Crystal record: CoPtAl5 (Cm)

This crystal was modelled from CoNiAl5 (Cm; itself made from Al by substitution) by replacing Ni by Pt.

How was it computed?
Structure relaxed by PBEsol in the program VASP. Relaxed separately: the machine-learned potential MACE-MPA-0.

Computing times, on virtual CPUs of a shared server
Method | k-points | One run
PBEsol (VASP) | 15×15×5 | 2.2 min on 4 CPUs
r2SCAN (VASP) | 15×15×5 | 6.7 min on 8 CPUs
MACE-MPA-0 | n/a | under 1 s on 1 CPU
One run is the wall time to compute the 7-atom cell from scratch, at fixed geometry with those k-points, plus any analysis of its bands, orbitals and charges, which differs between methods.

The density of states is a broadened average over interpolated bands, and can be 20% or more from the value at the Fermi level itself. The properties listed below are for a state with no moment on Co.

Where are the atoms?
The crystal is monoclinic (Cm). Its primitive cell in extended XYZ format, in Å:
7
Lattice="4.3987 -1.4005 0.0973 4.3987 1.4005 0.0973 -0.6249 0 8.0693" pbc="T T T"
Al 4.959 0 2.303
Al 0.721 0 4.687
Al 5.56 0 7.089
Al 2.692 0 1.004
Al 7.237 0 3.65
Co 0.225 0 0.216
Pt 3.123 0 5.843

What does the calculation predict?
Property | PBEsol | MACE-MPA-0
Formation energy (eV/atom) | −0.369 | −0.370
Volume per atom (Å³) | 14.23 | 14.49
Bulk modulus (GPa) | n/a | 118
Density of states at E_F (states/eV per atom) | 0.41 | n/a

It has no band gap in PBEsol.

What is known of its stability?
At 0 K, MACE-MPA-0 finds no imaginary vibration in a supercell of 56 atoms.